Li2AgBr3 (C2/m)

This crystal was derived from Li2AgF3 (P-3m1) by relaxing it anew from a structure of space group C2/m, then replacing F by Br.

How was it computed?
PBE: plane-wave DFT (VASP), gave the structure
HSE06@PBE: hybrid DFT (GPAW), at the PBE geometry
SevenNet-0+D3(BJ): machine-learned potential, relaxed for itself

Computing times, on virtual CPUs of a shared server
Method | k-points | One run
PBE (VASP) | 5×5×4 | not given
r2SCAN (VASP) | 5×5×4 | not given
HSE06@PBE (GPAW) | 3×3×3 | 3.3 min on 4 CPUs
SevenNet-0+D3(BJ) | n/a | under 1 s on 1 CPU
One run is the wall time to compute the 12-atom cell from scratch, at fixed geometry with those k-points, plus any analysis of its bands, orbitals and charges, which differs between methods.

The formation energy's elemental references include the Br2 molecule.

What does the calculation predict?
Property | Method and value
Band gap (eV) | PBE gives 2.57, HSE06@PBE gives 3.88
Formation energy (eV/atom) | PBE gives −1.193, SevenNet-0+D3(BJ) gives −1.327
Volume per atom (Å³) | PBE gives 22.56, SevenNet-0+D3(BJ) gives 21.18
Bulk modulus (GPa) | SevenNet-0+D3(BJ) gives 33
Harmonic-mean electron mass (m_e) | PBE gives 0.322

In PBE the gap is indirect; the valence edge is mainly Br p and Ag d; the conduction edge is mainly Ag s and Br s.

What is known of its stability?
At 0 K, SevenNet-0+D3(BJ) finds no imaginary vibration at the zone centre.

Where are the atoms?
The crystal is monoclinic (C2/m). Its primitive cell in POSCAR format:
Li2AgBr3
1.0
3.4644 -5.9945 -0.0315
3.4644 5.9945 -0.0315
-2.2652 0 6.5394
Li Br Ag
4 6 2
Direct
0 0 0
0.1683 0.8317 0.5
0.5 0.5 0.5
0.8317 0.1683 0.5
0.5892 0.9132 0.7367
0.7631 0.7631 0.2555
0.0868 0.4108 0.2633
0.9132 0.5892 0.7367
0.2369 0.2369 0.7445
0.4108 0.0868 0.2633
0.3329 0.6671 0
0.6671 0.3329 0